Relaxed structures: Sr2PdAgP2

In Sr2PdAgP2, every Pd atom was replaced by Cu or Zn. Each began in the structure of Sr2PdAgP2, and the atoms and the lattice relaxed within its symmetry.

Sr2PdAgP2 (P-6m2), relaxed in PBEsol (our DFT code):
{"group": "P-6m2", "cell": {"a": 4.206, "c": 8.614}, "sites": [["Ag", "1d", "1/3", "2/3", 0.5], ["P", "1b", 0, 0, 0.5], ["P", "1c", "1/3", "2/3", 0], ["Pd", "1a", 0, 0, 0], ["Sr", "2i", "2/3", "1/3", 0.2435]]}

Sr2PdAgP2 (P-6m2), relaxed in r2SCAN-L (VASP):
{"group": "P-6m2", "cell": {"a": 4.278, "c": 8.635}, "sites": [["Ag", "1d", "1/3", "2/3", 0.5], ["P", "1b", 0, 0, 0.5], ["P", "1c", "1/3", "2/3", 0], ["Pd", "1a", 0, 0, 0], ["Sr", "2i", "2/3", "1/3", 0.244]]}

Sr2CuAgP2 (P-6m2), relaxed in PBEsol (our DFT code):
{"group": "P-6m2", "cell": {"a": 4.22, "c": 8.321}, "sites": [["Ag", "1d", "1/3", "2/3", 0.5], ["Cu", "1a", 0, 0, 0], ["P", "1b", 0, 0, 0.5], ["P", "1c", "1/3", "2/3", 0], ["Sr", "2i", "2/3", "1/3", 0.2462]]}

Sr2CuAgP2 (P-6m2), relaxed in r2SCAN-L (VASP):
{"group": "P-6m2", "cell": {"a": 4.286, "c": 8.358}, "sites": [["Ag", "1d", "1/3", "2/3", 0.5], ["Cu", "1a", 0, 0, 0], ["P", "1b", 0, 0, 0.5], ["P", "1c", "1/3", "2/3", 0], ["Sr", "2i", "2/3", "1/3", 0.2468]]}

Sr2ZnAgP2 (P-6m2), relaxed in PBEsol (our DFT code):
{"group": "P-6m2", "cell": {"a": 4.213, "c": 8.695}, "sites": [["Ag", "1d", "1/3", "2/3", 0.5], ["P", "1b", 0, 0, 0.5], ["P", "1c", "1/3", "2/3", 0], ["Sr", "2i", "2/3", "1/3", 0.2593], ["Zn", "1a", 0, 0, 0]]}

Sr2ZnAgP2 (P-6m2), relaxed in r2SCAN-L (VASP):
{"group": "P-6m2", "cell": {"a": 4.287, "c": 8.73}, "sites": [["Ag", "1d", "1/3", "2/3", 0.5], ["P", "1b", 0, 0, 0.5], ["P", "1c", "1/3", "2/3", 0], ["Sr", "2i", "2/3", "1/3", 0.2591], ["Zn", "1a", 0, 0, 0]]}
